Relaxed structures: MnTe

Biaxial strain was applied to MnTe in the (0001) plane. Positive strain is tensile. The atoms and the rest of the lattice relaxed, so that the only stress is the imposed one.

MnTe (P63/mmc), +1.2% biaxial strain in the (0001) plane, spin-polarized, relaxed in PBEsol (GPAW):
{"group": "P6_3/mmc", "cell": {"a": 4.02, "c": 6.131}, "sites": [["Mn", "2a", 0, 0, 0], ["Te", "2c", "1/3", "2/3", 0.25]]}

MnTe (P63/mmc), +2.4% biaxial strain in the (0001) plane, spin-polarized, relaxed in PBEsol (GPAW):
{"group": "P6_3/mmc", "cell": {"a": 4.068, "c": 6.072}, "sites": [["Mn", "2a", 0, 0, 0], ["Te", "2c", "1/3", "2/3", 0.25]]}

MnTe (P63/mmc), +3.6% biaxial strain in the (0001) plane, spin-polarized, relaxed in PBEsol (GPAW):
{"group": "P6_3/mmc", "cell": {"a": 4.115, "c": 6.01}, "sites": [["Mn", "2a", 0, 0, 0], ["Te", "2c", "1/3", "2/3", 0.25]]}

MnTe (P63/mmc), +3.6% biaxial strain in the (0001) plane, other dimensions held, spin-polarized, relaxed in PBEsol (GPAW):
{"group": "P6_3/mmc", "cell": {"a": 4.115, "c": 6.19}, "sites": [["Mn", "2a", 0, 0, 0], ["Te", "2c", "1/3", "2/3", 0.25]]}
